Relaxed structures: Ga2AlP2As

In Ga2AlP2As, one Al atom in 4 (next to 2 As and 2 P) was replaced by Si, Ge or In. All runs used one cell of 24 atoms, in which the atoms and the lattice relaxed.

Ga2AlP2As (Pmm2), relaxed in HSE06:
{"group": "Pmm2", "cell": {"a": 3.918, "b": 3.918, "c": 16.61}, "sites": [["Al", "1a", 0, 0, 0.998], ["Al", "1d", 0.5, 0.5, 0.4982], ["As", "1c", 0.5, 0, 0.2479], ["As", "1c", 0.5, 0, 0.5853], ["Ga", "1a", 0, 0, 0.3351], ["Ga", "1a", 0, 0, 0.6727], ["Ga", "1d", 0.5, 0.5, 0.1607], ["Ga", "1d", 0.5, 0.5, 0.8353], ["P", "1b", 0, 0.5, 0.0791], ["P", "1b", 0, 0.5, 0.4169], ["P", "1b", 0, 0.5, 0.7539], ["P", "1c", 0.5, 0, 0.9169]]}

Ga2AlP2As (Pmm2), relaxed in HISS:
{"group": "Pmm2", "cell": {"a": 3.894, "b": 3.895, "c": 16.52}, "sites": [["Al", "1b", 0, 0.5, 0.5018], ["Al", "1c", 0.5, 0, 0.002], ["As", "1d", 0.5, 0.5, 0.4144], ["As", "1d", 0.5, 0.5, 0.752], ["Ga", "1b", 0, 0.5, 0.165], ["Ga", "1b", 0, 0.5, 0.839], ["Ga", "1c", 0.5, 0, 0.3273], ["Ga", "1c", 0.5, 0, 0.6651], ["P", "1a", 0, 0, 0.2462], ["P", "1a", 0, 0, 0.5835], ["P", "1a", 0, 0, 0.9204], ["P", "1d", 0.5, 0.5, 0.0835]]}

Si substituting for Al (next to 2 As and 2 P) in Ga2AlP2As (Pmm2), 1 in 4, relaxed in r2SCAN:
24
Lattice="-3.9281 3.8946 0 3.9281 3.8946 0 0 -3.8946 -16.4412" pbc="T T T"
P -0.006 -1.947 -15.119
P 0.006 1.947 -15.119
Ga -1.964 1.947 -13.799
Ga 1.964 1.947 -13.77
As -1.964 0.018 -12.324
As 1.964 -0.018 -12.324
Ga 0 0 -10.901
Ga 0 3.895 -10.901
P -0.035 -1.947 -9.535
P 0.035 1.947 -9.535
Al -1.964 1.947 -8.295
Si 1.964 1.947 -8.286
As -1.964 3.925 -6.861
As 1.964 3.865 -6.861
Ga 0 0 -5.399
Ga 0 3.895 -5.399
P -0.018 1.947 -4.076
P 0.018 5.842 -4.076
Ga -1.964 1.947 -2.716
Ga 1.964 1.947 -2.742
P -1.964 3.899 -1.374
P 1.964 3.89 -1.374
Al 0 0 -0.032
Al 0 3.895 -0.032

Si substituting for Al (next to 2 As and 2 P) in Ga2AlP2As (Pmm2), 1 in 4, relaxed in PBEsol:
24
Lattice="-3.9236 3.8879 0 3.9236 3.8879 0 0 -3.8879 -16.4015" pbc="T T T"
P -0.009 -1.944 -15.082
P 0.009 1.944 -15.082
Ga -1.962 1.944 -13.774
Ga 1.962 1.944 -13.736
As -1.962 0.022 -12.295
As 1.962 -0.022 -12.295
Ga 0 0 -10.874
Ga 0 3.888 -10.874
P -0.041 -1.944 -9.514
P 0.041 1.944 -9.514
Al -1.962 1.944 -8.281
Si 1.962 1.944 -8.264
As -1.962 3.917 -6.841
As 1.962 3.859 -6.841
Ga 0 0 -5.383
Ga 0 3.888 -5.383
P -0.019 1.944 -4.063
P 0.019 5.832 -4.063
Ga -1.962 1.944 -2.707
Ga 1.962 1.944 -2.738
P -1.962 3.894 -1.373
P 1.962 3.882 -1.373
Al 0 0 -0.034
Al 0 3.888 -0.034

Ge substituting for Al (next to 2 As and 2 P) in Ga2AlP2As (Pmm2), 1 in 4, relaxed in r2SCAN:
24
Lattice="-3.9298 3.9064 0 3.9298 3.9064 0 0 -3.9064 -16.5711" pbc="T T T"
P 0.004 -1.953 -15.253
P -0.004 1.953 -15.253
Ga -1.965 1.953 -13.909
Ga 1.965 1.953 -13.921
As -1.965 -0.003 -12.459
As 1.965 0.003 -12.459
Ga 0 0 -11.03
Ga 0 3.906 -11.03
P 0.048 -1.953 -9.679
P -0.048 1.953 -9.679
Al -1.965 1.953 -8.333
Ge 1.965 1.953 -8.349
As -1.965 3.885 -6.852
As 1.965 3.927 -6.852
Ga 0 0 -5.403
Ga 0 3.906 -5.403
P -0.004 1.953 -4.076
P 0.004 5.86 -4.076
Ga -1.965 1.953 -2.727
Ga 1.965 1.953 -2.727
P -1.965 3.904 -1.375
P 1.965 3.909 -1.375
Al 0 0 -0.031
Al 0 3.906 -0.031

Ge substituting for Al (next to 2 As and 2 P) in Ga2AlP2As (Pmm2), 1 in 4, relaxed in PBEsol:
24
Lattice="-3.9225 3.8989 0 3.9225 3.8989 0 0 -3.8989 -16.5355" pbc="T T T"
P 0.003 -1.949 -15.22
P -0.003 1.949 -15.22
Ga -1.961 1.949 -13.885
Ga 1.961 1.949 -13.894
As -1.961 0 -12.434
As 1.961 0 -12.434
Ga 0 0 -11.006
Ga 0 3.899 -11.006
P 0.038 -1.949 -9.658
P -0.038 1.949 -9.658
Al -1.961 1.949 -8.319
Ge 1.961 1.949 -8.33
As -1.961 3.878 -6.836
As 1.961 3.919 -6.836
Ga 0 0 -5.387
Ga 0 3.899 -5.387
P -0.005 1.949 -4.064
P 0.005 5.848 -4.064
Ga -1.961 1.949 -2.72
Ga 1.961 1.949 -2.721
P -1.961 3.896 -1.375
P 1.961 3.901 -1.375
Al 0 0 -0.033
Al 0 3.899 -0.033

Ge substituting for Al (next to 2 As and 2 P) in Ga2AlP2As (Pmm2), 1 in 4, relaxed in HSE06:
24
Lattice="-3.9389 3.9118 0 3.9389 3.9118 0 0 -3.9118 -16.59" pbc="T T T"
P 0.004 -1.956 -15.275
P -0.004 1.956 -15.275
Ga -1.969 1.956 -13.926
Ga 1.969 1.956 -13.941
As -1.969 -0.004 -12.473
As 1.969 0.004 -12.473
Ga 0 0 -11.039
Ga 0 3.912 -11.039
P 0.047 -1.956 -9.682
P -0.047 1.956 -9.682
Ge 1.969 1.956 -8.36
Al -1.969 1.956 -8.345
As -1.969 3.892 -6.865
As 1.969 3.932 -6.865
Ga 0 0 -5.412
Ga 0 3.912 -5.412
P -0.003 1.956 -4.079
P 0.003 5.868 -4.079
Ga -1.969 1.956 -2.73
Ga 1.969 1.956 -2.727
P -1.969 3.909 -1.373
P 1.969 3.915 -1.373
Al 0 0 -0.032
Al 0 3.912 -0.032

In substituting for Al (next to 2 As and 2 P) in Ga2AlP2As (Pmm2), 1 in 4, relaxed in r2SCAN:
24
Lattice="-3.9355 3.9323 0 3.9355 3.9323 0 0 -3.9323 -16.7031" pbc="T T T"
P 0.009 -1.966 -15.394
P -0.009 1.966 -15.394
Ga 1.968 1.966 -14.068
Ga -1.968 1.966 -14.03
As -1.968 -0.02 -12.612
As 1.968 0.02 -12.612
Ga 0 0 -11.176
Ga 0 3.932 -11.176
P 0.091 -1.966 -9.838
P -0.091 1.966 -9.838
Al -1.968 1.966 -8.392
In 1.968 1.966 -8.372
As -1.968 3.833 -6.83
As 1.968 4.032 -6.83
Ga 0 0 -5.401
Ga 0 3.932 -5.401
P 0.017 1.966 -4.06
P -0.017 5.898 -4.06
Ga -1.968 1.966 -2.735
Ga 1.968 1.966 -2.704
P -1.968 3.924 -1.373
P 1.968 3.94 -1.373
Al 0 0 -0.034
Al 0 3.932 -0.034

In substituting for Al (next to 2 As and 2 P) in Ga2AlP2As (Pmm2), 1 in 4, relaxed in PBEsol:
24
Lattice="-3.9275 3.9241 0 3.9275 3.9241 0 0 -3.9241 -16.6691" pbc="T T T"
P 0.011 -1.962 -15.363
P -0.011 1.962 -15.363
Ga -1.964 1.962 -14.003
Ga 1.964 1.962 -14.044
As -1.964 -0.02 -12.587
As 1.964 0.02 -12.587
Ga 0 0 -11.151
Ga 0 3.924 -11.151
P 0.087 -1.962 -9.818
P -0.087 1.962 -9.818
Al -1.964 1.962 -8.379
In 1.964 1.962 -8.353
As -1.964 3.825 -6.814
As 1.964 4.024 -6.814
Ga 0 0 -5.386
Ga 0 3.924 -5.386
P 0.018 1.962 -4.05
P -0.018 5.886 -4.05
Ga -1.964 1.962 -2.731
Ga 1.964 1.962 -2.696
P -1.964 3.915 -1.373
P 1.964 3.933 -1.373
Al 0 0 -0.035
Al 0 3.924 -0.035

In substituting for Al (next to 2 As and 2 P) in Ga2AlP2As (Pmm2), 1 in 4, relaxed in HSE06:
24
Lattice="-3.9416 3.9386 0 3.9416 3.9386 0 0 -3.9386 -16.7279" pbc="T T T"
P 0.009 -1.969 -15.422
P -0.009 1.969 -15.422
Ga -1.971 1.969 -14.054
Ga 1.971 1.969 -14.091
As -1.971 -0.019 -12.63
As 1.971 0.019 -12.63
Ga 0 0 -11.189
Ga 0 3.939 -11.189
P 0.089 -1.969 -9.847
P -0.089 1.969 -9.847
Al -1.971 1.969 -8.406
In 1.971 1.969 -8.384
As -1.971 3.84 -6.845
As 1.971 4.037 -6.845
Ga 0 0 -5.41
Ga 0 3.939 -5.41
P 0.017 1.969 -4.066
P -0.017 5.908 -4.066
Ga -1.971 1.969 -2.736
Ga 1.971 1.969 -2.705
P -1.971 3.931 -1.371
P 1.971 3.947 -1.371
Al 0 0 -0.034
Al 0 3.939 -0.034

In substituting for Al (next to 2 As and 2 P) in Ga2AlP2As (Pmm2), 1 in 4, relaxed in HISS:
24
Lattice="-3.917 3.9138 0 3.917 3.9138 0 0 -3.9138 -16.6351" pbc="T T T"
P 0.008 -1.957 -15.327
P -0.008 1.957 -15.327
Ga -1.958 1.957 -13.971
Ga 1.958 1.957 -14.005
As -1.958 -0.018 -12.557
As 1.958 0.018 -12.557
Ga 0 0 -11.128
Ga 0 3.914 -11.128
P 0.085 -1.957 -9.795
P -0.085 1.957 -9.795
Al -1.958 1.957 -8.359
In 1.958 1.957 -8.338
As -1.958 3.82 -6.805
As 1.958 4.008 -6.805
Ga 0 0 -5.382
Ga 0 3.914 -5.382
P 0.016 1.957 -4.047
P -0.016 5.871 -4.047
Ga -1.958 1.957 -2.725
Ga 1.958 1.957 -2.697
P -1.958 3.906 -1.371
P 1.958 3.921 -1.371
Al 0 0 -0.033
Al 0 3.914 -0.033
